LiAuB2C2 (P-3m1)

LiAuB2C2 was derived from LiAgB2C2 (P-3m1; itself made from LiBC by substitution) by replacing Ag by Au.

Method
Structure relaxed by PBE in the program VASP. Relaxed separately: the machine-learned potential MACE-MPA-0.

Computing times, on virtual CPUs of a shared server
Method | k-points | One run
PBE (VASP) | 16×16×5 | 3.5 min on 1 CPU
MACE-MPA-0 | n/a | under 1 s on 1 CPU
One run is the wall time to compute the 6-atom cell from scratch, at fixed geometry with those k-points, plus any analysis of its bands, orbitals and charges, which differs between methods.

An atom moved by 0.8 Å as the cell relaxed, so its bonds may not be those that it was built with. The cell's proportions changed by 51% as it relaxed. The density of states is a broadened average over interpolated bands, and can be 20% or more from the value at the Fermi level itself. The formation energy's elemental references include diamond-cubic C.

Structure
The crystal is trigonal (P-3m1). Its primitive cell in fractional coordinates:
a, b, c = 2.719, 2.719, 11.713 Å; α, β, γ = 90°, 90°, 120°
Li 0 0 0.5
B 0.3333 0.6667 0.349
B 0.6667 0.3333 0.651
C 0.3333 0.6667 0.6463
C 0.6667 0.3333 0.3537
Au 0 0 0

Stability
At 0 K, MACE-MPA-0 finds no imaginary vibration at the zone centre.

Properties
Method | Formation energy (eV/atom) | Volume per atom (Å³) | Bulk modulus (GPa) | Density of states at E_F (states/eV per atom)
PBE | −0.010 | 12.50 | n/a | 0.25
MACE-MPA-0 | −0.013 | 13.86 | 72 | n/a

It has no band gap in PBE.